Relaxed structures: NbReSi4

Biaxial strain was applied to NbReSi4 in the (001) plane. Positive strain is tensile. Indices refer to the conventional cell of the ordered crystal (C2/m). On the tetragonal axes of the simpler crystal in which Nb and Re aren't told apart, (001) is of the type {101}. The atoms and the rest of the lattice relaxed, so that the only stress is the imposed one.

NbReSi4 (C2/m), +0.8% biaxial strain in the (001) plane, relaxed in PBE (VASP):
{"group": "C2/m", "cell": {"a": 8.628, "b": 3.255, "c": 6.489, "beta": 112.48}, "sites": [["Nb", "2a", 0, 0, 0], ["Re", "2c", 0, 0, 0.5], ["Si", "4i", 0.1656, 0.5, 0.3334], ["Si", "4i", 0.1662, 0.5, 0.8302]]}

NbReSi4 (C2/m), +1.6% biaxial strain in the (001) plane, relaxed in PBE (VASP):
{"group": "C2/m", "cell": {"a": 8.696, "b": 3.281, "c": 6.473, "beta": 112.71}, "sites": [["Nb", "2a", 0, 0, 0], ["Re", "2c", 0, 0, 0.5], ["Si", "4i", 0.1655, 0.5, 0.3335], ["Si", "4i", 0.1661, 0.5, 0.8304]]}

NbReSi4 (C2/m), +2.4% biaxial strain in the (001) plane, relaxed in PBE (VASP):
{"group": "C2/m", "cell": {"a": 8.765, "b": 3.307, "c": 6.458, "beta": 112.95}, "sites": [["Nb", "2a", 0, 0, 0], ["Re", "2c", 0, 0, 0.5], ["Si", "4i", 0.1654, 0.5, 0.3336], ["Si", "4i", 0.1659, 0.5, 0.8305]]}

NbReSi4 (C2/m), +2.4% biaxial strain in the (001) plane, other dimensions held, relaxed in PBE (VASP):
{"group": "C2/m", "cell": {"a": 8.765, "b": 3.307, "c": 6.528, "beta": 112.72}, "sites": [["Nb", "2a", 0, 0, 0], ["Re", "2c", 0, 0, 0.5], ["Si", "4i", 0.165, 0.5, 0.3334], ["Si", "4i", 0.1656, 0.5, 0.8297]]}
